Relaxed structures: Ba4SrInGa5

In Ba4SrInGa5, one Ga atom in 20 (3-fold site) was replaced by Al or Si. All runs used one cell of 44 atoms, in which the atoms and the lattice relaxed.

Ba4SrInGa5 (P-6m2), relaxed in r2SCAN (VASP):
{"group": "P-6m2", "cell": {"a": 6.009, "c": 10.873}, "sites": [["Ba", "2g", 0, 0, 0.2013], ["Ba", "2i", "2/3", "1/3", 0.3313], ["Ga", "2h", "1/3", "2/3", 0.3294], ["Ga", "3k", 0.1504, 0.3009, 0.5], ["In", "1e", "2/3", "1/3", 0], ["Sr", "1c", "1/3", "2/3", 0]]}

Ba4SrInGa5 (P-6m2), relaxed in PBEsol (GPAW):
{"group": "P-6m2", "cell": {"a": 5.93, "c": 10.749}, "sites": [["Ba", "2g", 0, 0, 0.2023], ["Ba", "2i", "2/3", "1/3", 0.3317], ["Ga", "2h", "1/3", "2/3", 0.3203], ["Ga", "3k", 0.1535, 0.3071, 0.5], ["In", "1e", "2/3", "1/3", 0], ["Sr", "1c", "1/3", "2/3", 0]]}

Al substituting for Ga (3-fold site) in Ba4SrInGa5 (P-6m2), 1 in 20, relaxed in r2SCAN (VASP):
{"group": "P3m1", "cell": {"a": 12.038, "c": 10.877}, "sites": [["Al", "1c", "2/3", "1/3", 0.6611], ["Ba", "1a", 0, 0, 0.2021], ["Ba", "1a", 0, 0, 0.7988], ["Ba", "1b", "1/3", "2/3", 0.3316], ["Ba", "1b", "1/3", "2/3", 0.6692], ["Ba", "3d", 0.0022, 0.5011, 0.7993], ["Ba", "3d", 0.0037, 0.5018, 0.2017], ["Ba", "3d", 0.3315, 0.1657, 0.6684], ["Ba", "3d", 0.3345, 0.1672, 0.3309], ["Ga", "1c", "2/3", "1/3", 0.3383], ["Ga", "3d", 0.0754, 0.1509, 0.4995], ["Ga", "3d", 0.1665, 0.333, 0.3275], ["Ga", "3d", 0.1665, 0.3331, 0.6718], ["Ga", "3d", 0.5717, 0.1433, 0.5005], ["Ga", "6e", 0.0771, 0.4248, 0.4998], ["In", "1b", "1/3", "2/3", 0.0004], ["In", "3d", 0.3344, 0.1672, 0.9995], ["Sr", "1c", "2/3", "1/3", 0.0035], ["Sr", "3d", 0.1664, 0.3328, 0.9998]]}

Al substituting for Ga (3-fold site) in Ba4SrInGa5 (P-6m2), 1 in 20, relaxed in PBEsol (GPAW):
{"group": "P3m1", "cell": {"a": 11.882, "c": 10.739}, "sites": [["Al", "1b", "1/3", "2/3", 0.6762], ["Ba", "1a", 0, 0, 0.3318], ["Ba", "1a", 0, 0, 0.6686], ["Ba", "1c", "2/3", "1/3", 0.2022], ["Ba", "1c", "2/3", "1/3", 0.7985], ["Ba", "3d", 0.0007, 0.5004, 0.3312], ["Ba", "3d", 0.1657, 0.3313, 0.2022], ["Ba", "3d", 0.1662, 0.3325, 0.7991], ["Ba", "3d", 0.5009, 0.0018, 0.6678], ["Ga", "1b", "1/3", "2/3", 0.324], ["Ga", "3d", 0.2417, 0.4835, 0.5004], ["Ga", "3d", 0.3334, 0.1667, 0.6797], ["Ga", "3d", 0.3335, 0.1667, 0.3196], ["Ga", "3d", 0.5132, 0.2566, 0.4994], ["Ga", "6e", 0.0125, 0.2558, 0.4998], ["In", "1a", 0, 0, 0.0003], ["In", "3d", 0.0004, 0.5002, 0.9994], ["Sr", "1b", "1/3", "2/3", 0.0041], ["Sr", "3d", 0.3337, 0.1669, 0.9998]]}

Si substituting for Ga (3-fold site) in Ba4SrInGa5 (P-6m2), 1 in 20, relaxed in r2SCAN (VASP):
{"group": "P3m1", "cell": {"a": 11.981, "c": 10.881}, "sites": [["Ba", "1a", 0, 0, 0.3322], ["Ba", "1a", 0, 0, 0.6694], ["Ba", "1b", "1/3", "2/3", 0.2], ["Ba", "1b", "1/3", "2/3", 0.8002], ["Ba", "3d", 0.0023, 0.5012, 0.3307], ["Ba", "3d", 0.3362, 0.1681, 0.7984], ["Ba", "3d", 0.3383, 0.1691, 0.2009], ["Ba", "3d", 0.5004, 0.0008, 0.6696], ["Ga", "1c", "2/3", "1/3", 0.3194], ["Ga", "3d", 0.1667, 0.3333, 0.6717], ["Ga", "3d", 0.1667, 0.3334, 0.3309], ["Ga", "3d", 0.2581, 0.5162, 0.5008], ["Ga", "3d", 0.4901, 0.2451, 0.4985], ["Ga", "6e", 0.2601, 0.0174, 0.5013], ["In", "1a", 0, 0, 0.0021], ["In", "3d", 0.0005, 0.5003, 0.9994], ["Si", "1c", "2/3", "1/3", 0.6692], ["Sr", "1c", "2/3", "1/3", 0.9945], ["Sr", "3d", 0.166, 0.3321, 0.0009]]}

Si substituting for Ga (3-fold site) in Ba4SrInGa5 (P-6m2), 1 in 20, relaxed in PBEsol (GPAW):
{"group": "P3m1", "cell": {"a": 11.83, "c": 10.742}, "sites": [["Ba", "1b", "1/3", "2/3", 0.2002], ["Ba", "1b", "1/3", "2/3", 0.7983], ["Ba", "1c", "2/3", "1/3", 0.3297], ["Ba", "1c", "2/3", "1/3", 0.6666], ["Ba", "3d", 0.166, 0.3321, 0.331], ["Ba", "3d", 0.1676, 0.3352, 0.6688], ["Ba", "3d", 0.3296, 0.1648, 0.7997], ["Ba", "3d", 0.33, 0.165, 0.2022], ["Ga", "1a", 0, 0, 0.6873], ["Ga", "3d", 0.0001, 0.5, 0.6793], ["Ga", "3d", 0.0001, 0.5, 0.3186], ["Ga", "3d", 0.1758, 0.0879, 0.5014], ["Ga", "3d", 0.1795, 0.5897, 0.499], ["Ga", "6e", 0.4093, 0.0896, 0.4988], ["In", "1c", "2/3", "1/3", 0.9961], ["In", "3d", 0.1668, 0.3336, 0.0005], ["Si", "1a", 0, 0, 0.3235], ["Sr", "1a", 0, 0, 0.0066], ["Sr", "3d", 0.5006, 0.0012, 0.9992]]}
